Relaxed structures: V5O12

One point defect at a time was put into V5O12: O vacancy (site 8 of 12); V vacancy (site 4 of 5); Li interstitial. The perfect cell has 34 atoms. Its lattice was held, and the atoms relaxed.

V5O12 (P1), spin-polarized, relaxed in HSE06:
34
Lattice="-4.7109 -5.2641 0.0267 5.0851 -5.2906 0.0337 -0.1877 4.4044 7.2719" pbc="T T T"
V 0.188 -5.311 0.044
V 0.001 -0.034 0.013
O -1.329 -6.057 0.325
O 3.569 -6.07 0.329
O -0.107 -8.868 0.42
O -0.294 -3.591 0.389
O 0.901 -0.121 1.424
O 1.088 -5.398 1.454
O -3.279 -2.604 1.871
O 1.619 -2.617 1.875
V 0.359 -8.553 2.203
V -2.064 -6.086 2.171
V 2.834 -6.099 2.174
V 0.172 -3.275 2.172
O -1.384 -4.684 2.55
O -0.792 -2.011 2.522
O -0.605 -7.288 2.552
O 3.514 -4.698 2.553
O 0.561 -3.822 4.013
O -2.935 -1.102 4.001
O 1.963 -1.115 4.005
O 0.374 1.456 3.983
O -1.475 -3.016 5.372
O 3.423 -3.029 5.376
V -0.091 -3.803 5.536
O -0.94 -0.333 5.537
V -0.279 1.474 5.506
O -0.753 -5.611 5.568
V -2.561 -1.153 5.568
V 2.337 -1.166 5.571
O 1.448 0.097 6.233
O 1.635 -5.18 6.264
O -4.03 -2.282 6.293
O 0.868 -2.295 6.297

V5O12 (P1), spin-polarized, relaxed in PBEsol:
34
Lattice="-4.761 -5.2815 0.0015 4.963 -5.1504 0.015 -0.111 4.3831 7.254" pbc="T T T"
V 0.083 -5.234 0.028
V -0.018 -0.018 0.02
O -1.465 -6.001 0.317
O 3.397 -5.935 0.324
O -0.313 -8.729 0.371
O -0.414 -3.513 0.363
O -3.838 -5.335 1.474
O 1.024 -5.27 1.48
O -3.257 -2.609 1.787
O 1.605 -2.544 1.794
V 0.277 -8.482 2.137
V 0.176 -3.266 2.129
V -2.144 -6.036 2.162
V 2.718 -5.97 2.169
O -0.726 -7.179 2.489
O -1.439 -4.622 2.534
O 3.423 -4.557 2.541
O -0.827 -1.963 2.481
O -2.917 -1.136 3.928
O 1.945 -1.07 3.935
O 0.544 -3.763 3.963
O 0.443 1.453 3.955
O -1.53 -2.962 5.352
O 3.332 -2.897 5.359
O -0.862 -5.547 5.506
V -0.098 -3.767 5.513
V -2.534 -1.227 5.533
V 2.328 -1.162 5.54
O -0.963 -0.331 5.498
V -0.199 1.449 5.505
O 1.479 -5.074 6.214
O 1.378 0.142 6.205
O -4.045 -2.323 6.26
O 0.817 -2.257 6.267

A neutral O vacancy (site 8 of 12) in V5O12 (P1), 34-atom cell, spin-polarized, relaxed in HSE06:
33
Lattice="-4.7109 -5.2641 0.0267 5.0851 -5.2906 0.0337 -0.1877 4.4044 7.2719" pbc="T T T"
V 0.3 -5.153 0.031
V -0.108 -0.153 0.004
O -1.316 -6.087 0.106
O -0.201 -8.872 0.352
O 3.535 -6.158 0.432
O -0.303 -3.579 0.449
O -3.854 -5.335 1.436
O 1.085 -5.393 1.485
O -3.308 -2.603 1.789
O 1.584 -2.639 1.938
V -2.088 -6.092 2.006
V 0.339 -8.561 2.124
V 2.803 -6.138 2.307
V 0.149 -3.291 2.302
O -0.64 -7.292 2.426
O -1.389 -4.712 2.427
O 3.469 -4.708 2.591
O -0.802 -2.014 2.589
O 1.955 -1.025 3.921
O 0.371 1.532 3.913
O 0.386 -3.781 4.125
O -2.793 -1.34 4.091
O 3.365 -2.965 5.285
V -0.332 1.501 5.409
V 2.354 -1.172 5.465
O -0.881 -0.187 5.503
O -0.756 -5.705 5.593
V -2.499 -1.172 5.702
V 0.342 -3.973 5.795
O 1.641 -5.057 6.332
O 0.942 -2.24 6.26
O 1.468 0.119 6.276
O 0.612 2.991 6.312

A neutral O vacancy (site 8 of 12) in V5O12 (P1), 34-atom cell, spin-polarized, relaxed in PBEsol:
33
Lattice="-4.761 -5.2815 0.0015 4.963 -5.1504 0.015 -0.111 4.3831 7.254" pbc="T T T"
V 4.783 -5.281 0.027
V 0.213 -5.128 0.011
O -1.482 -6.054 0.096
O -0.338 -8.733 0.306
O 3.326 -5.986 0.43
O -0.46 -3.511 0.368
O -3.917 -5.285 1.46
O 0.997 -5.269 1.546
O -3.279 -2.601 1.739
O 1.528 -2.563 1.803
V -2.173 -6.099 2.018
V 0.287 -8.529 2.076
V 0.102 -3.294 2.175
O -0.782 -7.23 2.369
V 2.641 -6.018 2.379
O -1.464 -4.677 2.388
O -0.881 -1.974 2.535
O 3.377 -4.591 2.623
O 1.964 -1.052 3.859
O 0.5 1.533 3.932
O 0.362 -3.734 4.014
O -2.851 -1.335 4.068
O 3.374 -2.802 5.342
V 2.362 -1.244 5.438
O -0.904 -0.255 5.398
O -0.862 -5.503 5.544
V -0.109 1.477 5.48
V 0.233 -3.92 5.686
V -2.418 -1.089 5.718
O 1.626 -4.853 6.207
O 0.801 -2.236 6.217
O 1.372 0.16 6.242
O -4.055 -2.246 6.304

A neutral O vacancy (site 8 of 12) in V5O12 (P1), 34-atom cell, spin-polarized, relaxed in r2SCAN:
33
Lattice="-4.7424 -5.2779 0.0253 5.0068 -5.204 0.0333 -0.141 4.3749 7.2536" pbc="T T T"
V 0.224 -5.149 0.033
V -0.138 -0.143 0.017
O -1.402 -6.074 0.125
O -0.307 -8.786 0.337
O 3.401 -6.058 0.425
O -0.402 -3.538 0.396
O -3.908 -5.293 1.483
O 1.014 -5.306 1.544
O -3.283 -2.609 1.751
O 1.565 -2.594 1.845
V -2.145 -6.083 2.047
V 0.303 -8.532 2.124
V 0.134 -3.284 2.246
V 2.698 -6.052 2.333
O -0.713 -7.243 2.441
O -1.448 -4.67 2.437
O 3.392 -4.619 2.617
O -0.837 -1.98 2.563
O 1.929 -1.039 3.893
O 0.456 1.496 3.913
O 0.403 -3.745 4.077
O -2.852 -1.336 4.059
O 3.347 -2.911 5.298
O -0.877 -0.274 5.441
V -0.259 1.422 5.422
V 2.357 -1.18 5.457
O -0.8 -5.622 5.556
V -2.5 -1.212 5.695
V 0.309 -3.956 5.76
O 1.638 -4.972 6.31
O -4.081 -2.291 6.328
O 0.892 -2.239 6.265
O 1.426 0.142 6.262

A neutral V vacancy (site 4 of 5) in V5O12 (P1), 34-atom cell, spin-polarized, relaxed in HSE06 (doubtful: the cell, or its vacuum, may be too small for this result):
33
Lattice="-4.7109 -5.2641 0.0267 5.0851 -5.2906 0.0337 -0.1877 4.4044 7.2719" pbc="T T T"
V 0.353 -5.247 0.099
O 3.627 -6.129 0.279
O -1.303 -6.067 0.439
O -0.135 -8.842 0.464
O -0.307 -3.599 0.504
O 1.113 -5.436 1.457
O 0.829 0.004 1.513
O -3.116 -2.705 1.735
O 1.602 -2.455 1.901
V 0.718 -8.831 2.045
V -1.789 -6.295 2.1
O 2.969 -3.953 2.26
V -0.046 -3.339 2.298
O -0.591 -7.333 2.579
O -1.327 -4.754 2.618
O -0.8 -2.047 2.631
O 0.337 1.409 3.89
O -3.024 -1.133 4.033
O 1.98 -1.083 4.022
O 0.597 -3.806 4.056
O 3.401 -3.02 5.291
O -1.43 -3.002 5.448
V -0.338 1.396 5.412
V -2.623 -1.167 5.521
O -0.97 -0.272 5.525
O -0.766 -5.607 5.614
V -0.029 -3.775 5.6
V 2.354 -1.201 5.555
O 1.586 -5.17 6.244
O 0.927 -2.312 6.308
O 1.429 0.087 6.282
O 0.648 2.937 6.275
V -0.251 4.262 7.209

A neutral V vacancy (site 4 of 5) in V5O12 (P1), 34-atom cell, spin-polarized, relaxed in PBEsol (doubtful: the cell, or its vacuum, may be too small for this result):
33
Lattice="-4.761 -5.2815 0.0015 4.963 -5.1504 0.015 -0.111 4.3831 7.254" pbc="T T T"
V 0.229 -5.213 0.095
O 3.46 -5.953 0.249
O -0.3 -8.719 0.447
O -1.429 -6.01 0.396
O -0.425 -3.536 0.401
O 0.99 -5.325 1.495
O -3.881 -5.278 1.551
O -3.137 -2.685 1.741
O 1.585 -2.461 1.832
V 0.553 -8.67 2.095
V -1.963 -6.162 2.085
O 3.052 -3.837 2.079
V 0.023 -3.229 2.205
O -0.704 -7.256 2.574
O -1.396 -4.678 2.587
O -0.787 -1.944 2.588
O 0.424 1.385 3.92
O 0.564 -3.751 3.983
O -3.089 -1.207 3.987
O 1.947 -1.037 3.962
O 3.324 -2.899 5.315
O -1.501 -2.95 5.406
O -1.007 -0.312 5.434
O -0.86 -5.52 5.531
V -0.04 -3.724 5.54
V -2.623 -1.262 5.477
V 2.366 -1.152 5.525
V -0.292 1.308 5.461
O 1.445 -5.063 6.219
O 1.368 0.142 6.241
O 0.868 -2.267 6.273
O 0.7 2.92 6.295
V -0.152 4.243 7.23

A neutral V vacancy (site 4 of 5) in V5O12 (P1), 34-atom cell, spin-polarized, relaxed in r2SCAN (doubtful: the cell, or its vacuum, may be too small for this result):
33
Lattice="-4.7424 -5.2779 0.0253 5.0068 -5.204 0.0333 -0.141 4.3749 7.2536" pbc="T T T"
V 0.259 -5.235 0.113
O 3.513 -6.016 0.273
O -1.386 -6.05 0.436
O -0.403 -3.56 0.438
O -0.262 -8.766 0.498
O 1.024 -5.355 1.502
O 0.855 0.006 1.546
O -3.113 -2.692 1.731
O 1.597 -2.477 1.846
V 0.626 -8.719 2.114
V -1.889 -6.222 2.133
O 3.029 -3.9 2.122
V 0.01 -3.254 2.24
O -0.641 -7.281 2.628
O -1.379 -4.707 2.624
O -0.776 -1.966 2.624
O 0.419 1.386 3.917
O 0.591 -3.784 4.012
O -3.087 -1.187 4.002
O 1.937 -1.073 3.981
O 3.343 -2.969 5.301
O -1.487 -2.988 5.406
V -0.311 1.327 5.445
V -2.627 -1.242 5.49
V 2.354 -1.184 5.538
O -0.988 -0.327 5.461
O -0.825 -5.576 5.568
V -0.044 -3.761 5.556
O 1.493 -5.123 6.258
O 0.883 -2.311 6.299
O 1.391 0.104 6.265
O 0.682 2.905 6.289
V -0.188 4.232 7.227

A neutral Li interstitial in V5O12 (P1), 34-atom cell, spin-polarized, relaxed in HSE06:
35
Lattice="-4.7109 -5.2641 0.0267 5.0851 -5.2906 0.0337 -0.1877 4.4044 7.2719" pbc="T T T"
V 0.245 -5.26 0.032
O -1.369 -6.049 0.25
O -0.223 -8.835 0.417
O 3.563 -6.087 0.356
O -0.365 -3.594 0.427
O -3.838 -5.295 1.407
O 1.079 -5.384 1.471
O 1.62 -2.592 1.712
O -3.295 -2.574 1.816
V 0.344 -8.53 2.147
V -2.088 -6.02 2.125
V 2.811 -6.103 2.234
V 0.166 -3.243 2.155
O -0.63 -7.27 2.503
O -1.379 -4.638 2.514
O 3.487 -4.688 2.562
O -0.771 -1.98 2.551
O 0.585 -3.805 3.949
O 1.95 -1.135 3.914
O 0.4 1.463 3.932
O -2.937 -1.128 4.028
O -1.491 -3.085 5.376
O 3.485 -3.007 5.352
V -0.235 1.426 5.445
V -0.069 -3.837 5.485
V 2.324 -1.316 5.477
O -0.944 -0.301 5.489
O -0.683 -5.593 5.593
V -2.555 -1.106 5.61
O 1.655 -5.121 6.253
O -3.991 -2.297 6.337
O 0.817 -2.303 6.278
O 1.378 0.112 6.308
Li 2.394 1.504 7.244
V 4.839 -0.949 7.264

A neutral Li interstitial in V5O12 (P1), 34-atom cell, spin-polarized, relaxed in PBEsol:
35
Lattice="-4.761 -5.2815 0.0015 4.963 -5.1504 0.015 -0.111 4.3831 7.254" pbc="T T T"
V 0.096 -5.223 0.015
O -1.47 -6.011 0.329
O 3.405 -5.882 0.299
O -0.387 -8.695 0.378
O -0.471 -3.513 0.387
O -3.846 -5.278 1.471
O 1.012 -5.242 1.474
O -3.258 -2.583 1.738
O 1.615 -2.531 1.677
V 0.283 -8.459 2.108
V 2.726 -5.945 2.118
V 0.159 -3.239 2.093
V -2.139 -6.013 2.189
O -0.727 -7.159 2.501
O -1.437 -4.595 2.542
O 3.406 -4.536 2.542
O -0.807 -1.929 2.467
O 0.541 -3.741 3.909
O -2.928 -1.162 3.881
O 1.923 -1.12 3.911
O 0.453 1.454 3.916
O -1.538 -2.928 5.388
O 3.361 -2.831 5.351
O -0.92 -5.481 5.467
V -0.084 -3.876 5.455
V -2.52 -1.29 5.466
V 2.326 -1.33 5.509
O -1.025 -0.282 5.468
V -0.156 1.37 5.463
O 1.417 -5.063 6.186
O 0.803 -2.223 6.25
O 1.337 0.18 6.234
O -4.019 -2.333 6.276
V -4.838 -0.901 7.241
Li 2.39 1.575 7.185

A neutral Li interstitial in V5O12 (P1), 34-atom cell, spin-polarized, relaxed in r2SCAN:
35
Lattice="-4.7424 -5.2779 0.0253 5.0068 -5.204 0.0333 -0.141 4.3749 7.2536" pbc="T T T"
V 0.155 -5.228 0.043
O -1.437 -6.034 0.292
O 3.455 -5.988 0.348
O -0.337 -8.757 0.402
O -0.441 -3.547 0.402
O -3.865 -5.283 1.45
O 1.018 -5.289 1.511
O 1.612 -2.557 1.688
O -3.268 -2.584 1.753
V 0.301 -8.485 2.134
V 0.16 -3.241 2.144
V -2.137 -6.011 2.168
V 2.733 -6.012 2.223
O -0.688 -7.201 2.523
O -1.438 -4.602 2.546
O -0.793 -1.95 2.542
O 3.422 -4.591 2.574
O 0.584 -3.781 3.933
O 1.919 -1.134 3.915
O 0.469 1.435 3.902
O -2.974 -1.154 3.964
O 3.427 -2.917 5.33
O -1.536 -3.035 5.362
O -0.957 -0.341 5.448
V -0.176 1.384 5.431
O -0.771 -5.569 5.542
V -0.102 -3.852 5.472
V 2.311 -1.348 5.492
V -2.541 -1.17 5.553
O 1.556 -5.08 6.246
O -3.992 -2.342 6.327
O 0.804 -2.291 6.274
O 1.37 0.13 6.276
Li 2.383 1.553 7.203
V 4.825 -0.887 7.251
